Relaxed structures: ScHfP2

Films of ScHfP2 with (110) faces were cut to different thicknesses. Each has the bulk's composition, and bare surfaces. The in-plane lattice was held at the bulk's, and all atoms relaxed.

The (110) surface of ScHfP2 (I41/amd), 3.7 Å film, relaxed in r2SCAN:
8
Lattice="6.45 -0.0038 0 -2.1726 6.0731 0 0 0 14.8382" pbc="T T F"
P 4.248 1.578 6.319
P 0.029 4.491 6.319
Sc 0 0 6.786
Hf 2.139 3.035 6.941
Hf 3.225 -0.002 7.897
Sc -1.086 3.037 8.053
P 1.115 1.455 8.519
P 3.162 4.615 8.519

The (110) surface of ScHfP2 (I41/amd), 3.7 Å film, relaxed in PBEsol:
8
Lattice="6.3815 -0.0003 0 -2.1463 6.0097 0 0 0 14.8382" pbc="T T F"
P 4.215 1.566 6.319
P 0.02 4.443 6.319
Sc 0 0 6.773
Hf 2.118 3.005 6.936
Hf 3.191 0 7.903
Sc -1.073 3.005 8.065
P 1.093 1.438 8.519
P 3.142 4.571 8.519

The (110) surface of ScHfP2 (I41/amd), 3.7 Å film, relaxed in r2SCAN+SOC:
8
Lattice="6.4483 -0.0025 0 -2.1708 6.0719 0 0 0 14.8382" pbc="T T F"
P 4.246 1.58 6.319
P 0.031 4.489 6.319
Sc 0 0 6.785
Hf 2.139 3.035 6.943
Hf 3.224 -0.001 7.896
Sc -1.085 3.036 8.054
P 1.116 1.453 8.519
P 3.161 4.616 8.519

The (110) surface of ScHfP2 (I41/amd), 5.5 Å film, relaxed in r2SCAN:
12
Lattice="6.45 -0.0038 0 -2.1726 6.0731 0 0 0 16.6763" pbc="T T F"
P 4.209 1.545 6.37
P 0.068 4.524 6.37
Sc 0 0 6.596
Hf 2.139 3.035 6.744
Hf 3.225 -0.002 8.338
P 1.079 1.51 8.338
Sc -1.086 3.037 8.338
P 3.198 4.559 8.338
Hf 0 0 9.933
Sc 2.139 3.035 10.08
P 4.351 1.445 10.306
P -0.074 4.624 10.306

The (110) surface of ScHfP2 (I41/amd), 5.5 Å film, relaxed in PBEsol:
12
Lattice="6.3815 -0.0003 0 -2.1463 6.0097 0 0 0 16.6763" pbc="T T F"
P 4.177 1.526 6.374
P 0.058 4.484 6.374
Sc 0 0 6.607
Hf 2.118 3.005 6.742
Hf 3.191 0 8.338
P 1.063 1.499 8.338
Sc -1.073 3.005 8.338
P 3.172 4.51 8.338
Hf 0 0 9.935
Sc 2.118 3.005 10.069
P 4.296 1.442 10.302
P -0.061 4.568 10.302

The (110) surface of ScHfP2 (I41/amd), 5.5 Å film, relaxed in r2SCAN+SOC:
12
Lattice="6.4483 -0.0025 0 -2.1708 6.0719 0 0 0 16.6763" pbc="T T F"
P 4.207 1.546 6.371
P 0.071 4.523 6.371
Sc 0 0 6.596
Hf 2.139 3.035 6.745
Hf 3.224 -0.001 8.338
P 1.08 1.51 8.338
Sc -1.085 3.036 8.338
P 3.198 4.559 8.338
Hf 0 0 9.931
Sc 2.139 3.035 10.081
P 4.351 1.444 10.305
P -0.073 4.625 10.305

The (110) surface of ScHfP2 (I41/amd), 7.4 Å film, relaxed in r2SCAN:
16
Lattice="6.45 -0.0038 0 -2.1726 6.0731 0 0 0 18.5145" pbc="T T F"
P 4.209 1.541 6.328
P 0.068 4.528 6.328
Sc 0 0 6.644
Hf 2.139 3.035 6.813
Hf 3.225 -0.002 8.215
Sc -1.086 3.037 8.187
P 1.066 1.496 8.392
P 3.211 4.573 8.392
P 4.291 1.494 10.123
P -0.014 4.575 10.123
Hf 0 0 10.3
Sc 2.139 3.035 10.327
Hf -1.086 3.037 11.702
Sc 3.225 -0.002 11.871
P 0.984 1.543 12.186
P 3.293 4.526 12.186

The (110) surface of ScHfP2 (I41/amd), 7.4 Å film, relaxed in PBEsol:
16
Lattice="6.3815 -0.0003 0 -2.1463 6.0097 0 0 0 18.5145" pbc="T T F"
P 4.176 1.526 6.342
P 0.059 4.483 6.342
Sc 0 0 6.67
Hf 2.118 3.005 6.829
Hf 3.191 0 8.227
Sc -1.073 3.005 8.208
P 1.049 1.484 8.413
P 3.186 4.525 8.413
P 4.24 1.484 10.101
P -0.005 4.525 10.101
Hf 0 0 10.288
Sc 2.118 3.005 10.306
Hf -1.073 3.005 11.686
Sc 3.191 0 11.845
P 0.985 1.527 12.173
P 3.25 4.483 12.173

The (110) surface of ScHfP2 (I41/amd), 7.4 Å film, relaxed in r2SCAN+SOC:
16
Lattice="6.4483 -0.0025 0 -2.1708 6.0719 0 0 0 18.5145" pbc="T T F"
P 4.207 1.542 6.33
P 0.071 4.527 6.33
Sc 0 0 6.644
Hf 2.139 3.035 6.815
Hf 3.224 -0.001 8.215
Sc -1.085 3.036 8.188
P 1.066 1.494 8.393
P 3.212 4.575 8.393
P 4.29 1.493 10.122
P -0.012 4.576 10.122
Hf 0 0 10.299
Sc 2.139 3.035 10.326
Hf -1.085 3.036 11.7
Sc 3.224 -0.001 11.871
P 0.982 1.544 12.184
P 3.295 4.526 12.184

The (110) surface of ScHfP2 (I41/amd), 9.2 Å film, relaxed in r2SCAN:
20
Lattice="6.45 -0.0038 0 -2.1726 6.0731 0 0 0 20.3527" pbc="T T F"
P 4.215 1.542 6.356
P 0.062 4.527 6.356
Sc 0 0 6.612
Hf 2.139 3.035 6.784
Hf 3.225 -0.002 8.258
P 1.061 1.491 8.342
Sc -1.086 3.037 8.254
P 3.216 4.579 8.342
Hf 0 0 10.176
P 4.301 1.511 10.176
Sc 2.139 3.035 10.176
P -0.023 4.558 10.176
P 1.047 1.5 12.01
P 3.23 4.569 12.01
Sc 3.225 -0.002 12.099
Hf -1.086 3.037 12.094
Hf 2.139 3.035 13.569
Sc 0 0 13.74
P 4.243 1.581 13.997
P 0.035 4.488 13.997

The (110) surface of ScHfP2 (I41/amd), 9.2 Å film, relaxed in PBEsol:
20
Lattice="6.3815 -0.0003 0 -2.1463 6.0097 0 0 0 20.3527" pbc="T T F"
P 4.183 1.525 6.379
P 0.052 4.485 6.379
Sc 0 0 6.643
Hf 2.118 3.005 6.801
Hf 3.191 0 8.287
Sc -1.073 3.005 8.285
P 1.046 1.482 8.365
P 3.189 4.528 8.365
Hf 0 0 10.176
P 4.251 1.501 10.176
Sc 2.118 3.005 10.176
P -0.016 4.508 10.176
P 1.044 1.483 11.988
P 3.192 4.526 11.988
Sc 3.191 0 12.068
Hf -1.073 3.005 12.066
Hf 2.118 3.005 13.552
Sc 0 0 13.709
P 4.206 1.558 13.974
P 0.029 4.452 13.974

The (110) surface of ScHfP2 (I41/amd), 9.2 Å film, relaxed in r2SCAN+SOC:
20
Lattice="6.4483 -0.0025 0 -2.1708 6.0719 0 0 0 20.3527" pbc="T T F"
P 4.212 1.542 6.357
P 0.065 4.527 6.357
Sc 0 0 6.612
Hf 2.139 3.035 6.786
Hf 3.224 -0.001 8.26
P 1.061 1.489 8.343
Sc -1.085 3.036 8.255
P 3.217 4.58 8.343
Hf 0 0 10.176
P 4.3 1.511 10.176
Sc 2.139 3.035 10.176
P -0.023 4.558 10.176
P 1.046 1.5 12.009
P 3.232 4.569 12.009
Sc 3.224 -0.001 12.098
Hf -1.085 3.036 12.093
Hf 2.139 3.035 13.567
Sc 0 0 13.74
P 4.241 1.584 13.995
P 0.036 4.486 13.995
